Computed properties of Rb6Se4SO (P3)

Rb6Se4SO was built from Na6S5O (P3; itself made from NaS by substitution) by replacing Na by Rb, then replacing 80% of the S by Se in an ordered pattern.

PBEsol: plane-wave DFT (Quantum ESPRESSO), gave the structure
HSE06@PBE: hybrid DFT (GPAW), at the PBEsol geometry
MACE-MPA-0: machine-learned potential, relaxed for itself

Computing times, on virtual CPUs of a shared server
Method | k-points | One run
PBEsol (Quantum ESPRESSO) | 4×4×5 | 2.2 min on 6 CPUs
HSE06@PBE (GPAW) | 2×2×3 | not given
MACE-MPA-0 | n/a | under 1 s on 1 CPU
One run is the wall time to compute the 12-atom cell from scratch, at fixed geometry with those k-points, plus any analysis of its bands, orbitals and charges, which differs between methods.

The HSE06@PBE k-mesh misses a band edge, which was reached by a step of 0.52 eV along the PBEsol bands. The formation energy's elemental references include the S8 molecule.

Trigonal, P3 (No. 143), with a = 8.984 Å, c = 6.226 Å
O 1b (1/3, 2/3, 0.977)
Rb 3d (0.0373, 0.3525, 0.981), 3d (0.3631, 0.3297, 0.467)
Se 1a (0, 0, 0.279), 1a (0, 0, 0.668), 1b (1/3, 2/3, 0.274), 1c (2/3, 1/3, 0.799)
S 1c (2/3, 1/3, 0.162)

At 0 K, MACE-MPA-0 finds no imaginary vibration in a supercell of 24 atoms. Its PBEsol energy of mixing from Rb6S5O and Rb6Se5O in the P3 structure is +4 meV/atom.

Property | Method and value
Band gap (eV) | PBEsol gives 0.75, HSE06@PBE gives 2.03
Formation energy (eV/atom) | PBEsol gives −0.941, MACE-MPA-0 gives −0.959
Volume per atom (Å³) | PBEsol gives 36.26, MACE-MPA-0 gives 39.60
Bulk modulus (GPa) | MACE-MPA-0 gives 11
Harmonic-mean electron mass (m_e) | PBEsol gives 0.476

In PBEsol the gap is nearly direct; the valence edge is mainly Se p and O p; the conduction edge is mainly Se p. mBJ in the program VASP has no result, as it failed a test of convergence.